Relaxed structures: InGaS3

In InGaS3, one In atom in 6 was replaced by Cd or Sn. All runs used one cell of 30 atoms, in which the atoms and the lattice relaxed.

Cd substituting for In in InGaS3 (R32), 1 in 6, relaxed in PBEsol (GPAW):
30
Lattice="-6.3603 0 0 -3.1802 -5.5082 0 0 0 17.1068" pbc="T T T"
In -3.18 -1.836 1.072
Ga 0 0 1.773
S -2.181 -3.577 2.847
S -5.188 -1.83 2.847
S -2.172 -0.1 2.847
Ga -6.36 -3.672 3.938
In -3.18 -1.836 4.66
S -7.235 -5.217 5.7
S -4.586 -3.657 5.7
S -7.261 -2.143 5.7
Cd 0 0 6.714
Ga -6.36 -3.672 7.525
S -2.183 -3.746 8.554
S -5.333 -1.744 8.554
S -2.024 -0.018 8.554
Ga -3.18 -1.836 9.647
In 0 0 10.282
S -4.069 -3.411 11.42
S -1.371 -1.818 11.42
S -4.1 -0.278 11.42
In -6.36 -3.672 12.449
Ga -3.18 -1.836 13.184
S -5.358 -5.407 14.257
S -8.364 -3.673 14.257
S -5.359 -1.937 14.257
Ga 0 0 15.328
In -6.36 -3.672 16.042
S -4.081 -3.945 17.103
S -0.903 -1.561 17.103
S -4.557 -0.001 17.103

Sn substituting for In in InGaS3 (R32), 1 in 6, relaxed in PBEsol (GPAW):
30
Lattice="-6.3757 0 0 -3.1878 -5.5215 0 0 0 17.1715" pbc="T T T"
In -3.188 -1.84 1.047
Ga 0 0 1.756
S -2.191 -3.578 2.848
S -5.191 -1.835 2.848
S -2.181 -0.108 2.848
Ga -6.376 -3.681 3.862
In -3.188 -1.84 4.642
S -7.311 -5.231 5.679
S -4.565 -3.716 5.679
S -7.251 -2.095 5.679
Sn 0 0 6.879
Ga -6.376 -3.681 7.45
S -5.235 -5.501 8.624
S -8.522 -3.759 8.624
S -5.37 -1.784 8.624
Ga -3.188 -1.84 9.717
In 0 0 10.412
S -4.085 -3.409 11.47
S -1.381 -1.833 11.47
S -4.098 -0.279 11.47
In -6.376 -3.681 12.524
Ga -3.188 -1.84 13.26
S -5.365 -5.422 14.309
S -8.388 -3.686 14.309
S -5.373 -1.936 14.309
Ga 0 0 15.399
In -6.376 -3.681 16.094
S -7.75 -5.519 17.167
S -4.097 -3.952 17.167
S -7.28 -1.572 17.167
